Relaxed structures: SiNb2N3

Biaxial strain was applied to SiNb2N3 in the (0001) plane. Positive strain is tensile. Indices refer to the conventional cell of the ordered crystal (P-3m1). The atoms and the rest of the lattice relaxed, so that the only stress is the imposed one.

SiNb2N3 (P-3m1), -1.2% biaxial strain in the (0001) plane, relaxed in PBE (VASP):
{"group": "P-3m1", "cell": {"a": 2.826, "c": 16.729}, "sites": [["N", "2c", 0, 0, 0.2781], ["N", "2d", "1/3", "2/3", 0.4002], ["N", "2d", "1/3", "2/3", 0.9117], ["Nb", "1a", 0, 0, 0], ["Nb", "1b", 0, 0, 0.5], ["Nb", "2d", "1/3", "2/3", 0.1736], ["Si", "2d", "1/3", "2/3", 0.6623]]}

SiNb2N3 (P-3m1), -2.4% biaxial strain in the (0001) plane, relaxed in PBE (VASP):
{"group": "P-3m1", "cell": {"a": 2.792, "c": 16.823}, "sites": [["N", "2c", 0, 0, 0.2786], ["N", "2d", "1/3", "2/3", 0.4007], ["N", "2d", "1/3", "2/3", 0.9111], ["Nb", "1a", 0, 0, 0], ["Nb", "1b", 0, 0, 0.5], ["Nb", "2d", "1/3", "2/3", 0.1744], ["Si", "2d", "1/3", "2/3", 0.6619]]}

SiNb2N3 (P-3m1), -3.6% biaxial strain in the (0001) plane, relaxed in PBE (VASP):
{"group": "P-3m1", "cell": {"a": 2.757, "c": 16.91}, "sites": [["N", "2c", 0, 0, 0.2791], ["N", "2d", "1/3", "2/3", 0.401], ["N", "2d", "1/3", "2/3", 0.9106], ["Nb", "1a", 0, 0, 0], ["Nb", "1b", 0, 0, 0.5], ["Nb", "2d", "1/3", "2/3", 0.1752], ["Si", "2d", "1/3", "2/3", 0.6616]]}

SiNb2N3 (P-3m1), -3.6% biaxial strain in the (0001) plane, other dimensions held, relaxed in PBE (VASP):
{"group": "P-3m1", "cell": {"a": 2.757, "c": 16.627}, "sites": [["N", "2c", 0, 0, 0.2787], ["N", "2d", "1/3", "2/3", 0.401], ["N", "2d", "1/3", "2/3", 0.9108], ["Nb", "1a", 0, 0, 0], ["Nb", "1b", 0, 0, 0.5], ["Nb", "2d", "1/3", "2/3", 0.1753], ["Si", "2d", "1/3", "2/3", 0.6617]]}
